Relaxed structures: In3Cu5O4

In In3Cu5O4, every Cu atom was replaced by Li, Na, Ag or Au. Each began in the structure of In3Cu5O4, and the atoms and the lattice relaxed within its symmetry.

In3Cu5O4 (P2), relaxed in r2SCAN:
{"group": "P2", "cell": {"a": 4.522, "b": 7.268, "c": 6.077, "beta": 98.18}, "sites": [["Cu", "1a", 0, 0.4301, 0], ["Cu", "1b", 0, 0.0715, 0.5], ["Cu", "1b", 0, 0.4447, 0.5], ["Cu", "2e", 0.4491, 0.2489, 0.272], ["In", "1a", 0, 0.0188, 0], ["In", "2e", 0.4544, 0.7553, 0.2504], ["O", "2e", 0.2223, 0.4579, 0.2713], ["O", "2e", 0.2994, 0.0553, 0.7351]]}

In3Li5O4 (P2), unstable to distortion according to a learned potential, relaxed in PBE:
{"group": "P2", "cell": {"a": 4.887, "b": 7.443, "c": 5.394, "beta": 94.14}, "sites": [["In", "1a", 0, 0.0272, 0], ["In", "2e", 0.3266, 0.2799, 0.7159], ["Li", "1a", 0, 0.6429, 0], ["Li", "1b", 0, 0.6426, 0.5], ["Li", "1b", 0, 0.9526, 0.5], ["Li", "2e", 0.4836, 0.7102, 0.2468], ["O", "2e", 0.1634, 0.8301, 0.2551], ["O", "2e", 0.2448, 0.5471, 0.7606]]}

In3Na5O4 (P2), unstable to distortion according to a learned potential, relaxed in PBE:
{"group": "P2", "cell": {"a": 4.265, "b": 8.161, "c": 6.769, "beta": 91.99}, "sites": [["In", "1a", 0, 0.9657, 0], ["In", "2e", 0.4531, 0.7343, 0.2496], ["Na", "1a", 0, 0.41, 0], ["Na", "1b", 0, 0.448, 0.5], ["Na", "1b", 0, 0.9881, 0.5], ["Na", "2e", 0.4624, 0.2259, 0.2459], ["O", "2e", 0.0442, 0.143, 0.7755], ["O", "2e", 0.3556, 0.4909, 0.2508]]}

In3Ag5O4 (P2), unstable to distortion according to a learned potential, relaxed in PBE:
{"group": "P2", "cell": {"a": 4.806, "b": 7.526, "c": 6.585, "beta": 92.58}, "sites": [["Ag", "1a", 0, 0.5233, 0], ["Ag", "1b", 0, 0.5438, 0.5], ["Ag", "1b", 0, 0.9507, 0.5], ["Ag", "2e", 0.467, 0.735, 0.2423], ["In", "1a", 0, 0.1022, 0], ["In", "2e", 0.4151, 0.2223, 0.7118], ["O", "2e", 0.2437, 0.9729, 0.2425], ["O", "2e", 0.2775, 0.5097, 0.7577]]}
